Relaxed structures: Zr3IrCoNiAl3

Biaxial strain was applied to Zr3IrCoNiAl3 in the (0001) plane. Positive strain is tensile. The atoms and the rest of the lattice relaxed, so that the only stress is the imposed one.

Zr3IrCoNiAl3 (P-6), relaxed in PBEsol (VASP):
{"group": "P-6", "cell": {"a": 6.969, "c": 3.413}, "sites": [["Al", "3k", 0.4185, 0.0845, 0.5], ["Co", "1b", 0, 0, 0.5], ["Ir", "1d", "1/3", "2/3", 0.5], ["Ni", "1e", "2/3", "1/3", 0], ["Zr", "3j", 0.0699, 0.7488, 0]]}

Zr3IrCoNiAl3 (P-6), +1.2% biaxial strain in the (0001) plane, relaxed in r2SCAN (VASP):
{"group": "P-6", "cell": {"a": 7.089, "c": 3.374}, "sites": [["Al", "3k", 0.4198, 0.0844, 0.5], ["Co", "1b", 0, 0, 0.5], ["Ir", "1d", "1/3", "2/3", 0.5], ["Ni", "1e", "2/3", "1/3", 0], ["Zr", "3j", 0.0687, 0.7486, 0]]}

Zr3IrCoNiAl3 (P-6), +1.2% biaxial strain in the (0001) plane, relaxed in PBEsol (VASP):
{"group": "P-6", "cell": {"a": 7.053, "c": 3.354}, "sites": [["Al", "3k", 0.4177, 0.0824, 0.5], ["Co", "1b", 0, 0, 0.5], ["Ir", "1d", "1/3", "2/3", 0.5], ["Ni", "1e", "2/3", "1/3", 0], ["Zr", "3j", 0.0677, 0.7478, 0]]}

Zr3IrCoNiAl3 (P-6), +2.4% biaxial strain in the (0001) plane, relaxed in r2SCAN (VASP):
{"group": "P-6", "cell": {"a": 7.173, "c": 3.308}, "sites": [["Al", "3k", 0.4182, 0.0819, 0.5], ["Co", "1b", 0, 0, 0.5], ["Ir", "1d", "1/3", "2/3", 0.5], ["Ni", "1e", "2/3", "1/3", 0], ["Zr", "3j", 0.0666, 0.7467, 0]]}

Zr3IrCoNiAl3 (P-6), +2.4% biaxial strain in the (0001) plane, relaxed in PBEsol (VASP):
{"group": "P-6", "cell": {"a": 7.137, "c": 3.289}, "sites": [["Al", "3k", 0.4162, 0.0799, 0.5], ["Co", "1b", 0, 0, 0.5], ["Ir", "1d", "1/3", "2/3", 0.5], ["Ni", "1e", "2/3", "1/3", 0], ["Zr", "3j", 0.0655, 0.7461, 0]]}

Zr3IrCoNiAl3 (P-6), +3.6% biaxial strain in the (0001) plane, relaxed in r2SCAN (VASP):
{"group": "P-6", "cell": {"a": 7.257, "c": 3.247}, "sites": [["Al", "3k", 0.4162, 0.0792, 0.5], ["Co", "1b", 0, 0, 0.5], ["Ir", "1d", "1/3", "2/3", 0.5], ["Ni", "1e", "2/3", "1/3", 0], ["Zr", "3j", 0.0649, 0.7448, 0]]}

Zr3IrCoNiAl3 (P-6), +3.6% biaxial strain in the (0001) plane, relaxed in PBEsol (VASP):
{"group": "P-6", "cell": {"a": 7.221, "c": 3.229}, "sites": [["Al", "3k", 0.4145, 0.0774, 0.5], ["Co", "1b", 0, 0, 0.5], ["Ir", "1d", "1/3", "2/3", 0.5], ["Ni", "1e", "2/3", "1/3", 0], ["Zr", "3j", 0.0637, 0.7445, 0]]}

Zr3IrCoNiAl3 (P-6), +3.6% biaxial strain in the (0001) plane, other dimensions held, relaxed in r2SCAN (VASP):
{"group": "P-6", "cell": {"a": 7.257, "c": 3.431}, "sites": [["Al", "3k", 0.4201, 0.0847, 0.5], ["Co", "1b", 0, 0, 0.5], ["Ir", "1d", "1/3", "2/3", 0.5], ["Ni", "1e", "2/3", "1/3", 0], ["Zr", "3j", 0.0707, 0.7492, 0]]}

Zr3IrCoNiAl3 (P-6), +3.6% biaxial strain in the (0001) plane, other dimensions held, relaxed in PBEsol (VASP):
{"group": "P-6", "cell": {"a": 7.221, "c": 3.411}, "sites": [["Al", "3k", 0.418, 0.0826, 0.5], ["Co", "1b", 0, 0, 0.5], ["Ir", "1d", "1/3", "2/3", 0.5], ["Ni", "1e", "2/3", "1/3", 0], ["Zr", "3j", 0.0698, 0.7485, 0]]}
